Relaxed structures: CuCrO2

One point defect at a time was put into CuCrO2: Cr-on-Cu antisite; O interstitial. The perfect cell has 32 atoms. Its lattice was held, and the atoms relaxed.

A neutral O interstitial in CuCrO2 (C2/m), 32-atom cell, spin-polarized, relaxed in PBEsol (VASP):
33
Lattice="-2.8849 1.6656 -5.7843 7.2282 2.6591 0.0407 1.3112 -7.5893 0.0407" pbc="T T T"
O 1.412 0.893 -5.676
O -0.11 -3.361 -3.951
O 2.776 -3.33 -3.894
O 5.646 -3.251 -3.91
O 1.415 -0.907 -3.908
O -1.477 -0.836 -3.935
O 4.271 -0.758 -3.891
O -0.14 1.789 -3.936
O 2.972 1.79 -3.908
Cr 1.412 0.893 -3.035
Cr 1.317 -4.179 -2.875
Cr 4.242 -4.156 -2.863
Cr -0.028 -1.692 -2.903
Cr 2.847 -1.647 -2.85
Cr 4.329 0.92 -2.85
Cr 7.068 -4.079 -2.834
Cr 5.706 -1.586 -2.838
O 2.776 -5.049 -1.873
O 0.012 0.023 -1.914
O 2.801 0.091 -1.924
O 5.672 -4.989 -1.779
O 1.408 -2.515 -1.82
O 4.287 -2.523 -1.843
O 7.134 -2.411 -1.773
O 5.807 0.11 -1.843
Cu 0.017 0.007 -0.06
Cu 2.793 -5.045 -0.019
Cu 4.308 -2.646 0.018
Cu 1.348 -2.52 0.013
Cu 2.686 0.158 -0.039
Cu 5.925 0.154 0.018
Cu 5.647 -4.935 0.054
Cu 7.175 -2.434 0.059
